Relaxed structures: AgIr2Cu21

In AgIr2Cu21, every Ag atom was replaced by Al, Ni, Rh or Au. Each began in the structure of AgIr2Cu21, and the atoms and the lattice relaxed within its symmetry.

AgIr2Cu21 (P2/m), relaxed in r2SCAN:
{"group": "P2/m", "cell": {"a": 4.406, "b": 10.338, "c": 6.325, "beta": 92.48}, "sites": [["Ag", "1f", 0, 0.5, 0.5], ["Cu", "1c", 0, 0, 0.5], ["Cu", "2k", 0, 0.2408, 0.5], ["Cu", "2l", 0.5, 0.1212, 0.5], ["Cu", "2l", 0.5, 0.3648, 0.5], ["Cu", "2m", 0.334, 0, 0.1667], ["Cu", "4o", 0.1582, 0.3653, 0.837], ["Cu", "4o", 0.1657, 0.1218, 0.8345], ["Cu", "4o", 0.3368, 0.2441, 0.1698], ["Ir", "2n", 0.3483, 0.5, 0.1647]]}

AgIr2Cu21 (P2/m), relaxed in HSE12:
{"group": "P2/m", "cell": {"a": 4.503, "b": 10.361, "c": 6.419, "beta": 91.46}, "sites": [["Ag", "1f", 0, 0.5, 0.5], ["Cu", "1c", 0, 0, 0.5], ["Cu", "2k", 0, 0.2426, 0.5], ["Cu", "2l", 0.5, 0.1226, 0.5], ["Cu", "2l", 0.5, 0.37, 0.5], ["Cu", "2m", 0.3345, 0, 0.1669], ["Cu", "4o", 0.1546, 0.3693, 0.8376], ["Cu", "4o", 0.1652, 0.123, 0.835], ["Cu", "4o", 0.3376, 0.2465, 0.1708], ["Ir", "2n", 0.3529, 0.5, 0.1621]]}

AlIr2Cu21 (P2/m), relaxed in PBEsol:
{"group": "P2/m", "cell": {"a": 4.407, "b": 10.238, "c": 6.226, "beta": 90.12}, "sites": [["Al", "1h", 0.5, 0.5, 0.5], ["Cu", "1g", 0.5, 0, 0.5], ["Cu", "2k", 0, 0.1219, 0.5], ["Cu", "2k", 0, 0.3667, 0.5], ["Cu", "2l", 0.5, 0.2444, 0.5], ["Cu", "2m", 0.1675, 0, 0.1665], ["Cu", "4o", 0.1678, 0.2445, 0.1683], ["Cu", "4o", 0.3296, 0.3675, 0.8341], ["Cu", "4o", 0.3323, 0.1223, 0.8336], ["Ir", "2n", 0.1749, 0.5, 0.1732]]}

AlIr2Cu21 (P2/m), relaxed in HSE06:
{"group": "P2/m", "cell": {"a": 4.499, "b": 10.344, "c": 6.317, "beta": 91.07}, "sites": [["Al", "1h", 0.5, 0.5, 0.5], ["Cu", "1g", 0.5, 0, 0.5], ["Cu", "2k", 0, 0.1229, 0.5], ["Cu", "2k", 0, 0.3696, 0.5], ["Cu", "2l", 0.5, 0.2461, 0.5], ["Cu", "2m", 0.1676, 0, 0.1666], ["Cu", "4o", 0.168, 0.2465, 0.1684], ["Cu", "4o", 0.3275, 0.3707, 0.8353], ["Cu", "4o", 0.332, 0.1231, 0.8338], ["Ir", "2n", 0.1785, 0.5, 0.1757]]}

AlIr2Cu21 (P2/m), relaxed in HSE12:
{"group": "P2/m", "cell": {"a": 4.504, "b": 10.336, "c": 6.319, "beta": 91.22}, "sites": [["Al", "1h", 0.5, 0.5, 0.5], ["Cu", "1g", 0.5, 0, 0.5], ["Cu", "2k", 0, 0.1231, 0.5], ["Cu", "2k", 0, 0.3701, 0.5], ["Cu", "2l", 0.5, 0.2464, 0.5], ["Cu", "2m", 0.1676, 0, 0.1667], ["Cu", "4o", 0.1681, 0.2467, 0.1684], ["Cu", "4o", 0.3267, 0.3711, 0.8354], ["Cu", "4o", 0.3319, 0.1232, 0.8338], ["Ir", "2n", 0.1799, 0.5, 0.1761]]}

NiIr2Cu21 (P2/m), relaxed in PBEsol:
{"group": "P2/m", "cell": {"a": 4.396, "b": 10.168, "c": 6.211, "beta": 90.19}, "sites": [["Cu", "1g", 0.5, 0, 0.5], ["Cu", "2k", 0, 0.1238, 0.5], ["Cu", "2k", 0, 0.3725, 0.5], ["Cu", "2l", 0.5, 0.2483, 0.5], ["Cu", "2m", 0.1664, 0, 0.1667], ["Cu", "4o", 0.1667, 0.245, 0.1678], ["Cu", "4o", 0.3337, 0.1231, 0.833], ["Cu", "4o", 0.3349, 0.3699, 0.829], ["Ir", "2n", 0.1689, 0.5, 0.1686], ["Ni", "1h", 0.5, 0.5, 0.5]]}

NiIr2Cu21 (P2/m), relaxed in HSE06:
{"group": "P2/m", "cell": {"a": 4.487, "b": 10.277, "c": 6.309, "beta": 91.05}, "sites": [["Cu", "1g", 0.5, 0, 0.5], ["Cu", "2k", 0, 0.1246, 0.5], ["Cu", "2k", 0, 0.3756, 0.5], ["Cu", "2l", 0.5, 0.2502, 0.5], ["Cu", "2m", 0.1656, 0, 0.1667], ["Cu", "4o", 0.1653, 0.2465, 0.1685], ["Cu", "4o", 0.3344, 0.124, 0.8332], ["Cu", "4o", 0.3393, 0.3729, 0.8292], ["Ir", "2n", 0.1622, 0.5, 0.1667], ["Ni", "1h", 0.5, 0.5, 0.5]]}

NiIr2Cu21 (P2/m), relaxed in HSE12:
{"group": "P2/m", "cell": {"a": 4.497, "b": 10.266, "c": 6.31, "beta": 91.3}, "sites": [["Cu", "1g", 0.5, 0, 0.5], ["Cu", "2k", 0, 0.1246, 0.5], ["Cu", "2k", 0, 0.376, 0.5], ["Cu", "2l", 0.5, 0.2505, 0.5], ["Cu", "2m", 0.1653, 0, 0.1667], ["Cu", "4o", 0.1651, 0.2466, 0.1686], ["Cu", "4o", 0.3346, 0.124, 0.8332], ["Cu", "4o", 0.3404, 0.3733, 0.8292], ["Ir", "2n", 0.1606, 0.5, 0.1662], ["Ni", "1h", 0.5, 0.5, 0.5]]}

Ir2AuCu21 (P2/m), relaxed in PBEsol:
{"group": "P2/m", "cell": {"a": 4.398, "b": 10.286, "c": 6.306, "beta": 92.25}, "sites": [["Au", "1f", 0, 0.5, 0.5], ["Cu", "1c", 0, 0, 0.5], ["Cu", "2k", 0, 0.2411, 0.5], ["Cu", "2l", 0.5, 0.1214, 0.5], ["Cu", "2l", 0.5, 0.365, 0.5], ["Cu", "2m", 0.3338, 0, 0.1668], ["Cu", "4o", 0.1606, 0.3651, 0.8365], ["Cu", "4o", 0.1659, 0.1216, 0.8343], ["Cu", "4o", 0.3361, 0.2438, 0.1688], ["Ir", "2n", 0.3443, 0.5, 0.1627]]}

Ir2AuCu21 (P2/m), relaxed in HSE06:
{"group": "P2/m", "cell": {"a": 4.501, "b": 10.363, "c": 6.417, "beta": 91.35}, "sites": [["Au", "1f", 0, 0.5, 0.5], ["Cu", "1c", 0, 0, 0.5], ["Cu", "2k", 0, 0.2427, 0.5], ["Cu", "2l", 0.5, 0.1225, 0.5], ["Cu", "2l", 0.5, 0.3692, 0.5], ["Cu", "2m", 0.3342, 0, 0.1671], ["Cu", "4o", 0.1572, 0.3689, 0.8371], ["Cu", "4o", 0.1654, 0.1228, 0.8346], ["Cu", "4o", 0.3371, 0.246, 0.1695], ["Ir", "2n", 0.3488, 0.5, 0.1613]]}

Ir2AuCu21 (P2/m), relaxed in HSE12:
{"group": "P2/m", "cell": {"a": 4.517, "b": 10.335, "c": 6.423, "beta": 90.97}, "sites": [["Au", "1f", 0, 0.5, 0.5], ["Cu", "1c", 0, 0, 0.5], ["Cu", "2k", 0, 0.243, 0.5], ["Cu", "2l", 0.5, 0.1226, 0.5], ["Cu", "2l", 0.5, 0.3701, 0.5], ["Cu", "2m", 0.3345, 0, 0.1671], ["Cu", "4o", 0.1557, 0.3693, 0.8371], ["Cu", "4o", 0.1653, 0.1228, 0.8347], ["Cu", "4o", 0.3373, 0.2461, 0.1697], ["Ir", "2n", 0.3511, 0.5, 0.1607]]}
